ScRh6C2Se2 (Pm)

The starting structure is that of ScRh6P4 (P-6), with P replaced by equal parts of C and Se in one ordered arrangement.

We optimised the atoms and lattice with plane-wave PBEsol in GPAW, keeping the symmetry. We then ran LAK (VASP) on the result. For comparison we relaxed it with the machine-learned potential PET-MAD-S 1.6.

Computing times, on virtual CPUs of a shared server
Method | k-points | One run
PBEsol (GPAW) | 5×9×5 | 2.5 min on 8 CPUs
LAK (VASP) | 5×9×5 | not given
PET-MAD-S 1.6 | n/a | under 1 s on 1 CPU
One run is the wall time to compute the 11-atom cell from scratch, at fixed geometry with those k-points, plus any analysis of its bands, orbitals and charges, which differs between methods.

The density of states is a broadened average over interpolated bands, and can be 20% or more from the value at the Fermi level itself. The formation energy's elemental references include diamond-cubic C. The k-mesh alone can make changes of about 3% in the density of states, so its trend here is hardly resolved.

The crystal is monoclinic, Pm (No. 6), with a = 7.132 Å, b = 3.199 Å, c = 7.176 Å, β = 110.1°. Its sites are C 1b (0.833, 1/2, 0.733), 1b (0.251, 1/2, 0.046); Sc 1a (0.983, 0, 0.020); Se 1a (0.357, 0, 0.614), 1b (0.746, 1/2, 0.240); Rh 1a (0.415, 0, 0.059), 1a (0.699, 0, 0.583), 1a (0.005, 0, 0.408), 1b (0.290, 1/2, 0.324), 1b (0.112, 1/2, 0.760), 1b (0.641, 1/2, 0.880).

At 0 K, PET-MAD-S 1.6 finds almost no stiffness against one strain.

Property | Method and value
Formation energy (eV/atom) | PBEsol gives −0.137, PET-MAD-S 1.6 gives −0.215
Volume per atom (Å³) | PBEsol gives 13.98, PET-MAD-S 1.6 gives 14.46
Density of states within 0.4 eV of E_F (states/eV per atom) | PBEsol gives 0.61, LAK gives 0.53

It has no band gap in PBEsol, and the states at the Fermi level are mainly Rh d.